Relaxed structures: C10H4Br2N4S4

Hydrostatic pressure was applied to C10H4Br2N4S4. The atoms and the lattice relaxed at each pressure.

C10H4Br2N4S4 (P21/c), relaxed in r2SCAN+D3(BJ):
{"group": "P2_1/c", "cell": {"a": 11.354, "b": 6.04, "c": 11.035, "beta": 108.11}, "sites": [["Br", "4e", 0.0749, 0.0086, 0.8305], ["C", "4e", 0.1452, 0.146, 0.5229], ["C", "4e", 0.1606, 0.2447, 0.4172], ["C", "4e", 0.2234, 0.5401, 0.0609], ["C", "4e", 0.2955, 0.5791, 0.9836], ["C", "4e", 0.3834, 0.7411, 0.4905], ["H", "4e", 0.0801, 0.2034, 0.5694], ["H", "4e", 0.2264, 0.645, 0.1412], ["N", "4e", 0.3979, 0.6029, 0.5871], ["N", "4e", 0.4354, 0.7402, 0.3981], ["S", "4e", 0.2688, 0.1144, 0.3626], ["S", "4e", 0.4697, 0.1083, 0.1505]]}

C10H4Br2N4S4 (P21/c), relaxed in HSE06+D3(BJ):
{"group": "P2_1/c", "cell": {"a": 11.29, "b": 6.02, "c": 11.092, "beta": 107.42}, "sites": [["Br", "4e", 0.0753, 0.0118, 0.8319], ["C", "4e", 0.145, 0.1459, 0.5236], ["C", "4e", 0.1602, 0.2427, 0.418], ["C", "4e", 0.2234, 0.5403, 0.0614], ["C", "4e", 0.2953, 0.5805, 0.9839], ["C", "4e", 0.3838, 0.7394, 0.4909], ["H", "4e", 0.08, 0.2046, 0.5705], ["H", "4e", 0.2265, 0.644, 0.1418], ["N", "4e", 0.3988, 0.6029, 0.5871], ["N", "4e", 0.4359, 0.737, 0.3991], ["S", "4e", 0.2684, 0.1108, 0.3634], ["S", "4e", 0.4698, 0.1066, 0.1508]]}

C10H4Br2N4S4 (P21/c), at 1 GPa, relaxed in r2SCAN+D3(BJ):
{"group": "P2_1/c", "cell": {"a": 11.031, "b": 6.117, "c": 10.564, "beta": 109.5}, "sites": [["Br", "4e", 0.0706, 0.0078, 0.8341], ["C", "4e", 0.1403, 0.1402, 0.5283], ["C", "4e", 0.1575, 0.2438, 0.4209], ["C", "4e", 0.2186, 0.5475, 0.0653], ["C", "4e", 0.2924, 0.5825, 0.9852], ["C", "4e", 0.3812, 0.7385, 0.4906], ["H", "4e", 0.0733, 0.195, 0.5761], ["H", "4e", 0.2203, 0.6566, 0.1464], ["N", "4e", 0.3941, 0.5962, 0.5885], ["N", "4e", 0.4355, 0.7429, 0.3961], ["S", "4e", 0.2673, 0.1162, 0.363], ["S", "4e", 0.4667, 0.115, 0.1537]]}

C10H4Br2N4S4 (P21/c), at 1 GPa, relaxed in rVV10:
{"group": "P2_1/c", "cell": {"a": 11.032, "b": 6.167, "c": 10.527, "beta": 109.42}, "sites": [["Br", "4e", 0.0686, 0.0039, 0.8339], ["C", "4e", 0.1382, 0.1418, 0.5293], ["C", "4e", 0.156, 0.2455, 0.4214], ["C", "4e", 0.2161, 0.5465, 0.0663], ["C", "4e", 0.2905, 0.5824, 0.9857], ["C", "4e", 0.3794, 0.7389, 0.4911], ["H", "4e", 0.0708, 0.1966, 0.5775], ["H", "4e", 0.217, 0.6551, 0.1481], ["N", "4e", 0.3914, 0.5959, 0.5894], ["N", "4e", 0.4349, 0.7452, 0.396], ["S", "4e", 0.2665, 0.117, 0.3622], ["S", "4e", 0.4651, 0.1173, 0.1542]]}

C10H4Br2N4S4 (P21/c), at 1 GPa, relaxed in HSE06+D3(BJ):
{"group": "P2_1/c", "cell": {"a": 10.959, "b": 6.093, "c": 10.605, "beta": 108.99}, "sites": [["Br", "4e", 0.0709, 0.0095, 0.8347], ["C", "4e", 0.1401, 0.1411, 0.5288], ["C", "4e", 0.1572, 0.243, 0.4215], ["C", "4e", 0.2186, 0.547, 0.0658], ["C", "4e", 0.2923, 0.5831, 0.9856], ["C", "4e", 0.3816, 0.7372, 0.4912], ["H", "4e", 0.073, 0.1973, 0.5769], ["H", "4e", 0.2205, 0.6549, 0.1472], ["N", "4e", 0.3953, 0.5963, 0.5888], ["N", "4e", 0.4356, 0.74, 0.3968], ["S", "4e", 0.2672, 0.1138, 0.3638], ["S", "4e", 0.467, 0.1139, 0.1543]]}

C10H4Br2N4S4 (P21/c), at 2 GPa, relaxed in r2SCAN+D3(BJ):
{"group": "P2_1/c", "cell": {"a": 10.885, "b": 6.118, "c": 10.291, "beta": 110.17}, "sites": [["Br", "4e", 0.0685, 0.0035, 0.8351], ["C", "4e", 0.1376, 0.1395, 0.5307], ["C", "4e", 0.156, 0.2461, 0.4221], ["C", "4e", 0.2158, 0.5499, 0.0672], ["C", "4e", 0.2906, 0.5829, 0.9855], ["C", "4e", 0.3797, 0.7378, 0.4902], ["H", "4e", 0.0693, 0.1933, 0.5788], ["H", "4e", 0.2167, 0.6618, 0.1488], ["N", "4e", 0.3916, 0.5925, 0.5887], ["N", "4e", 0.4356, 0.7454, 0.3946], ["S", "4e", 0.2667, 0.1193, 0.3623], ["S", "4e", 0.4645, 0.1195, 0.1556]]}

C10H4Br2N4S4 (P21/c), at 2 GPa, relaxed in rVV10:
{"group": "P2_1/c", "cell": {"a": 10.833, "b": 6.21, "c": 10.276, "beta": 110.27}, "sites": [["Br", "4e", 0.0667, 0.0035, 0.8364], ["C", "4e", 0.1361, 0.1395, 0.5325], ["C", "4e", 0.155, 0.2455, 0.4237], ["C", "4e", 0.2135, 0.5499, 0.0686], ["C", "4e", 0.2888, 0.584, 0.9862], ["C", "4e", 0.3781, 0.7375, 0.4906], ["H", "4e", 0.0674, 0.1931, 0.5812], ["H", "4e", 0.2135, 0.6608, 0.1505], ["N", "4e", 0.3894, 0.593, 0.5899], ["N", "4e", 0.4345, 0.7458, 0.3941], ["S", "4e", 0.2663, 0.1181, 0.3624], ["S", "4e", 0.4638, 0.1195, 0.1565]]}

C10H4Br2N4S4 (P21/c), at 2 GPa, relaxed in HSE06+D3(BJ):
{"group": "P2_1/c", "cell": {"a": 10.842, "b": 6.084, "c": 10.307, "beta": 109.79}, "sites": [["Br", "4e", 0.0689, 0.0041, 0.8353], ["C", "4e", 0.1376, 0.1403, 0.5309], ["C", "4e", 0.1557, 0.2458, 0.4223], ["C", "4e", 0.2161, 0.5498, 0.0676], ["C", "4e", 0.2906, 0.5833, 0.9856], ["C", "4e", 0.3803, 0.7366, 0.4906], ["H", "4e", 0.0695, 0.1949, 0.5796], ["H", "4e", 0.2174, 0.6609, 0.1497], ["N", "4e", 0.3923, 0.5915, 0.5886], ["N", "4e", 0.4364, 0.744, 0.3955], ["S", "4e", 0.2664, 0.1179, 0.3627], ["S", "4e", 0.4641, 0.1201, 0.1556]]}

C10H4Br2N4S4 (P21/c), at 3 GPa, relaxed in r2SCAN+D3(BJ):
{"group": "P2_1/c", "cell": {"a": 10.789, "b": 6.125, "c": 10.045, "beta": 110.68}, "sites": [["Br", "4e", 0.0661, 0.0039, 0.8379], ["C", "4e", 0.1355, 0.135, 0.534], ["C", "4e", 0.1544, 0.2446, 0.4243], ["C", "4e", 0.2134, 0.5553, 0.0697], ["C", "4e", 0.2886, 0.5857, 0.986], ["C", "4e", 0.3782, 0.7356, 0.4899], ["H", "4e", 0.0664, 0.1871, 0.5828], ["H", "4e", 0.2138, 0.6697, 0.1518], ["N", "4e", 0.3888, 0.5873, 0.5887], ["N", "4e", 0.4359, 0.7475, 0.3938], ["S", "4e", 0.2654, 0.1195, 0.3622], ["S", "4e", 0.4622, 0.125, 0.1566]]}

C10H4Br2N4S4 (P21/c), at 3 GPa, relaxed in rVV10:
{"group": "P2_1/c", "cell": {"a": 10.804, "b": 6.194, "c": 10.022, "beta": 110.68}, "sites": [["Br", "4e", 0.0646, 0.003, 0.8392], ["C", "4e", 0.1344, 0.1346, 0.5357], ["C", "4e", 0.1535, 0.244, 0.4255], ["C", "4e", 0.2117, 0.5558, 0.0711], ["C", "4e", 0.2869, 0.5871, 0.9866], ["C", "4e", 0.3766, 0.7351, 0.4903], ["H", "4e", 0.0652, 0.1863, 0.5852], ["H", "4e", 0.2115, 0.6693, 0.1538], ["N", "4e", 0.3863, 0.5864, 0.5894], ["N", "4e", 0.4352, 0.7488, 0.3938], ["S", "4e", 0.2646, 0.1183, 0.3618], ["S", "4e", 0.461, 0.1269, 0.1568]]}

C10H4Br2N4S4 (P21/c), at 3 GPa, relaxed in HSE06+D3(BJ):
{"group": "P2_1/c", "cell": {"a": 10.732, "b": 6.106, "c": 10.042, "beta": 110.44}, "sites": [["Br", "4e", 0.066, 0.0059, 0.8387], ["C", "4e", 0.1354, 0.1345, 0.535], ["C", "4e", 0.154, 0.2433, 0.4252], ["C", "4e", 0.2136, 0.5563, 0.0707], ["C", "4e", 0.2885, 0.5869, 0.9866], ["C", "4e", 0.3787, 0.7339, 0.4906], ["H", "4e", 0.0662, 0.1869, 0.5843], ["H", "4e", 0.2142, 0.6702, 0.1531], ["N", "4e", 0.3897, 0.5859, 0.589], ["N", "4e", 0.4363, 0.7457, 0.3947], ["S", "4e", 0.2651, 0.1175, 0.3631], ["S", "4e", 0.462, 0.1259, 0.1569]]}

C10H4Br2N4S4 (P21/c), at 4 GPa, relaxed in r2SCAN+D3(BJ):
{"group": "P2_1/c", "cell": {"a": 10.743, "b": 6.113, "c": 9.839, "beta": 111.03}, "sites": [["Br", "4e", 0.0646, 0.0032, 0.8399], ["C", "4e", 0.1341, 0.132, 0.5366], ["C", "4e", 0.1533, 0.2438, 0.4257], ["C", "4e", 0.2117, 0.5595, 0.0718], ["C", "4e", 0.287, 0.588, 0.9864], ["C", "4e", 0.3769, 0.7337, 0.4897], ["H", "4e", 0.0646, 0.1829, 0.5861], ["H", "4e", 0.2118, 0.6758, 0.1545], ["N", "4e", 0.3862, 0.5821, 0.5883], ["N", "4e", 0.4362, 0.7496, 0.3934], ["S", "4e", 0.2642, 0.1196, 0.3615], ["S", "4e", 0.4599, 0.1308, 0.1569]]}

C10H4Br2N4S4 (P21/c), at 4 GPa, relaxed in rVV10:
{"group": "P2_1/c", "cell": {"a": 10.842, "b": 6.153, "c": 9.789, "beta": 110.83}, "sites": [["Br", "4e", 0.0642, 0.0011, 0.8418], ["C", "4e", 0.1334, 0.1304, 0.5382], ["C", "4e", 0.1522, 0.2425, 0.4262], ["C", "4e", 0.2104, 0.5613, 0.0735], ["C", "4e", 0.2853, 0.5903, 0.9869], ["C", "4e", 0.3754, 0.7325, 0.4903], ["H", "4e", 0.0643, 0.1809, 0.5888], ["H", "4e", 0.2105, 0.677, 0.1574], ["N", "4e", 0.383, 0.5788, 0.5886], ["N", "4e", 0.4365, 0.7475, 0.8946], ["S", "4e", 0.2626, 0.1179, 0.36], ["S", "4e", 0.4578, 0.136, 0.1561]]}

C10H4Br2N4S4 (P21/c), at 4 GPa, relaxed in HSE06+D3(BJ):
{"group": "P2_1/c", "cell": {"a": 10.682, "b": 6.095, "c": 9.836, "beta": 110.89}, "sites": [["Br", "4e", 0.0644, 0.0041, 0.8401], ["C", "4e", 0.134, 0.1322, 0.5371], ["C", "4e", 0.153, 0.2435, 0.4261], ["C", "4e", 0.212, 0.5597, 0.0723], ["C", "4e", 0.2871, 0.5883, 0.9866], ["C", "4e", 0.3776, 0.7327, 0.49], ["H", "4e", 0.0644, 0.1834, 0.587], ["H", "4e", 0.2124, 0.6758, 0.1553], ["N", "4e", 0.3873, 0.5817, 0.5883], ["N", "4e", 0.4368, 0.7483, 0.394], ["S", "4e", 0.264, 0.1188, 0.3621], ["S", "4e", 0.4596, 0.1311, 0.1572]]}
